Relaxed structures: K4Br3Cl

In K4Br3Cl, one Br atom in 12 was replaced by S or Se. All runs used one cell of 32 atoms, in which the atoms and the lattice relaxed.

K4Br3Cl (Pm-3m), relaxed in PBE (GPAW):
{"group": "Pm-3m", "cell": {"a": 6.612}, "sites": [["Br", "3c", 0, 0.5, 0.5], ["Cl", "1a", 0, 0, 0], ["K", "1b", 0.5, 0.5, 0.5], ["K", "3d", 0, 0, 0.5]]}

S substituting for Br in K4Br3Cl (Pm-3m), 1 in 12, spin-polarized, relaxed in PBE (GPAW):
{"group": "I4/mmm", "cell": {"a": 13.211, "c": 13.232}, "sites": [["Br", "2b", 0, 0, 0.5], ["Br", "4c", 0, 0.5, 0], ["Br", "16n", 0, 0.2491, 0.2497], ["Cl", "8h", 0.2486, 0.2486, 0.5], ["K", "4d", 0, 0.5, 0.25], ["K", "4e", 0, 0, 0.2523], ["K", "8f", 0.25, 0.25, 0.25], ["K", "8i", 0, 0.247, 0], ["K", "8j", 0, 0.2505, 0.5], ["S", "2a", 0, 0, 0]]}

Se substituting for Br in K4Br3Cl (Pm-3m), 1 in 12, spin-polarized, relaxed in PBE (GPAW):
{"group": "I4/mmm", "cell": {"a": 13.244, "c": 13.258}, "sites": [["Br", "2b", 0, 0, 0.5], ["Br", "4c", 0, 0.5, 0], ["Br", "16n", 0, 0.2494, 0.2499], ["Cl", "8h", 0.2476, 0.2476, 0.5], ["K", "4d", 0, 0.5, 0.25], ["K", "4e", 0, 0, 0.2556], ["K", "8f", 0.25, 0.25, 0.25], ["K", "8i", 0, 0.2512, 0], ["K", "8j", 0, 0.2503, 0.5], ["Se", "2a", 0, 0, 0]]}
